Relaxed structures: Nb2Se3

One point defect at a time was put into Nb2Se3: Se vacancy (3-fold site); Se vacancy (5-fold site); Se interstitial. The perfect cell has 30 atoms. Its lattice was held, and the atoms relaxed.

Nb2Se3 (P-1), relaxed in PBE:
{"group": "P-1", "cell": {"a": 3.441, "b": 6.642, "c": 9.292, "alpha": 104.09, "beta": 90.0, "gamma": 90.0}, "sites": [["Nb", "2i", 0.2501, 0.8864, 0.3649], ["Nb", "2i", 0.2502, 0.6821, 0.9986], ["Se", "2i", 0.2498, 0.4786, 0.203], ["Se", "2i", 0.2499, 0.0279, 0.8428], ["Se", "2i", 0.2499, 0.2707, 0.4862]]}

A neutral Se vacancy (3-fold site) in Nb2Se3 (P-1), 30-atom cell, relaxed in PBE:
29
Lattice="-6.6415 3.4406 -0.0013 6.6415 6.8813 0.0013 2.264 -3.4406 -9.0124" pbc="T T T"
Nb 4.377 -0.859 -8.982
Nb -2.234 -0.85 -8.976
Nb 4.372 2.572 -8.963
Se 1.752 -0.852 -7.559
Se 1.692 2.582 -7.588
Se 1.756 6.016 -7.563
Se 5.021 0.818 -7.152
Se -1.611 0.902 -7.154
Se 4.98 4.302 -7.153
Nb 0.696 4.378 -5.757
Nb 0.702 0.797 -5.734
Nb 7.335 4.292 -5.704
Se 2.984 0.847 -4.645
Se -3.652 0.876 -4.629
Se 2.947 4.297 -4.612
Se -0.735 5.973 -4.386
Se 5.909 6.064 -4.383
Nb 1.555 2.53 -3.346
Nb -5.084 2.586 -3.313
Nb 1.561 6.069 -3.325
Se -2.699 2.569 -1.847
Se -2.786 6.017 -1.844
Se 3.892 6.034 -1.824
Se 0.548 0.867 -1.438
Se 0.55 4.286 -1.445
Se 0.544 7.746 -1.41
Nb -2.104 4.298 -0.033
Nb -2.115 7.742 -0.034
Nb 4.505 7.74 -0.003

A neutral Se vacancy (5-fold site) in Nb2Se3 (P-1), 30-atom cell, relaxed in PBE:
29
Lattice="-6.6415 3.4406 -0.0013 6.6415 6.8813 0.0013 2.264 -3.4406 -9.0124" pbc="T T T"
Nb 4.432 -0.856 -8.965
Se 1.728 -0.763 -7.579
Se 1.732 5.922 -7.582
Se -1.649 0.828 -7.181
Se 4.993 0.912 -7.187
Se 4.998 4.287 -7.222
Nb 7.336 4.315 -5.761
Nb 0.615 0.702 -5.656
Nb 0.613 4.454 -5.635
Se 2.946 4.302 -4.685
Se -3.704 0.845 -4.606
Se 2.917 0.877 -4.636
Se -0.703 2.576 -4.446
Se 5.91 5.955 -4.343
Se -0.726 6.096 -4.329
Nb -5.06 2.594 -3.286
Nb 1.547 2.646 -3.3
Nb 1.581 5.94 -3.258
Se -2.702 2.59 -1.863
Se 3.979 6 -1.866
Se -2.731 6.021 -1.846
Se 0.556 0.877 -1.394
Se 0.535 4.319 -1.362
Se 0.547 7.706 -1.379
Nb 2.19 6.031 -0.052
Nb 4.563 7.743 -0.052
Nb -4.506 2.572 -0.012
Nb -2.128 4.294 -0.043
Nb -2.103 7.735 -0.04

A neutral Se interstitial in Nb2Se3 (P-1), 30-atom cell, relaxed in PBE:
31
Lattice="-6.6415 3.4406 -0.0013 6.6415 6.8813 0.0013 2.264 -3.4406 -9.0124" pbc="T T T"
Nb 4.194 -0.844 -8.974
Nb -2.24 -0.505 -8.946
Nb 4.348 2.235 -8.923
Se 1.773 2.593 -7.684
Se 1.691 6.007 -7.692
Se 1.664 -0.85 -7.635
Se 4.936 4.303 -7.242
Se 4.966 0.72 -7.076
Se -1.642 1.027 -7.099
Nb 0.687 1.121 -5.83
Nb 0.706 4.115 -5.828
Nb 7.266 4.184 -5.837
Se -0.659 -0.785 -4.677
Se -3.754 0.87 -4.715
Se 2.876 0.762 -4.613
Se 2.874 4.382 -4.564
Se -0.761 5.907 -4.603
Se -0.752 2.599 -4.343
Nb 1.552 2.551 -3.404
Nb 1.405 6.26 -3.25
Nb -5.206 2.378 -3.232
Se -0.609 7.738 -2.247
Se -2.696 2.651 -1.835
Se -2.938 5.954 -1.815
Se 3.806 6.017 -1.846
Se 0.443 0.852 -1.479
Se 0.438 4.315 -1.489
Se 1.464 7.758 -1.081
Nb -2.138 4.326 -0.006
Nb -2.208 7.703 -0.031
Nb 4.444 7.738 -0.044
